Relaxed structures: SrBiFeTiO6

In SrBiFeTiO6, every Ti atom was replaced by Zr, Nb or Sn. Each began in the structure of SrBiFeTiO6, and the atoms and the lattice relaxed within its symmetry.

SrBiFeTiO6 (R3), spin-polarized, not the ground state, relaxed in PBEsol:
{"group": "R3", "cell": {"a": 5.559, "c": 13.621}, "sites": [["Bi", "3a", 0, 0, 0.5215], ["Fe", "3a", 0, 0, 0.2452], ["O", "9b", 0.0036, 0.4395, 0.4836], ["O", "9b", 0.1254, 0.7725, 0.3117], ["Sr", "3a", 0, 0, 0.0004], ["Ti", "3a", 0, 0, 0.7501]]}

SrBiFeZrO6 (R3), spin-polarized, not the ground state, relaxed in PBEsol:
{"group": "R3", "cell": {"a": 5.67, "c": 14.113}, "sites": [["Bi", "3a", 0, 0, 0.4758], ["Fe", "3a", 0, 0, 0.7575], ["O", "9b", 0.0114, 0.428, 0.5146], ["O", "9b", 0.0157, 0.5709, 0.024], ["Sr", "3a", 0, 0, 0.9959], ["Zr", "3a", 0, 0, 0.2519]]}

SrBiFeZrO6 (R3), spin-polarized, not the ground state, relaxed in r2SCAN:
{"group": "R3", "cell": {"a": 5.695, "c": 14.218}, "sites": [["Bi", "3a", 0, 0, 0.4732], ["Fe", "3a", 0, 0, 0.7594], ["O", "9b", 0.0105, 0.4333, 0.5141], ["O", "9b", 0.0171, 0.5683, 0.0248], ["Sr", "3a", 0, 0, 0.9967], ["Zr", "3a", 0, 0, 0.2512]]}

SrBiFeNbO6 (R3), spin-polarized, relaxed in PBEsol:
{"group": "R3", "cell": {"a": 5.684, "c": 13.68}, "sites": [["Bi", "3a", 0, 0, 0.5222], ["Fe", "3a", 0, 0, 0.2415], ["Nb", "3a", 0, 0, 0.7469], ["O", "9b", 0.0054, 0.4325, 0.4851], ["O", "9b", 0.1172, 0.7575, 0.3119], ["Sr", "3a", 0, 0, 0.0016]]}

SrBiFeSnO6 (R3), spin-polarized, not the ground state, relaxed in PBEsol:
{"group": "R3", "cell": {"a": 5.649, "c": 13.943}, "sites": [["Bi", "3a", 0, 0, 0.5199], ["Fe", "3a", 0, 0, 0.2419], ["O", "9b", 0.0907, 0.3428, 0.8208], ["O", "9b", 0.1124, 0.7618, 0.3111], ["Sn", "3a", 0, 0, 0.7448], ["Sr", "3a", 0, 0, 0.0005]]}

SrBiFeSnO6 (R3), spin-polarized, not the ground state, relaxed in r2SCAN:
{"group": "R3", "cell": {"a": 5.66, "c": 13.973}, "sites": [["Bi", "3a", 0, 0, 0.521], ["Fe", "3a", 0, 0, 0.2406], ["O", "9b", 0.0938, 0.3402, 0.8213], ["O", "9b", 0.1173, 0.765, 0.3112], ["Sn", "3a", 0, 0, 0.7448], ["Sr", "3a", 0, 0, 0.9991]]}

SrBiFeSnO6 (R3), held on the lattice of SrBiFeTiO6, spin-polarized, relaxed in HSE06:
{"group": "R3", "cell": {"a": 5.575, "c": 13.763}, "sites": [["Bi", "3a", 0, 0, 0.5193], ["Fe", "3a", 0, 0, 0.2409], ["O", "9b", 0.0939, 0.3404, 0.8217], ["O", "9b", 0.1161, 0.7643, 0.3116], ["Sn", "3a", 0, 0, 0.7446], ["Sr", "3a", 0, 0, 0.9983]]}

SrBiFeSnO6 (R3), held on the lattice of SrBiFeTiO6, spin-polarized, relaxed in PBEsol:
{"group": "R3", "cell": {"a": 5.559, "c": 13.621}, "sites": [["Bi", "3a", 0, 0, 0.485], ["Fe", "3a", 0, 0, 0.7566], ["O", "9b", 0.0102, 0.4242, 0.5116], ["O", "9b", 0.0151, 0.5715, 0.021], ["Sn", "3a", 0, 0, 0.2556], ["Sr", "3a", 0, 0, 0.0018]]}

SrBiFeSnO6 (R3), held on the lattice of SrBiFeTiO6, spin-polarized, relaxed in r2SCAN:
{"group": "R3", "cell": {"a": 5.585, "c": 13.738}, "sites": [["Bi", "3a", 0, 0, 0.5173], ["Fe", "3a", 0, 0, 0.2418], ["O", "9b", 0.093, 0.3407, 0.8219], ["O", "9b", 0.1154, 0.765, 0.3121], ["Sn", "3a", 0, 0, 0.7444], ["Sr", "3a", 0, 0, 0.9976]]}
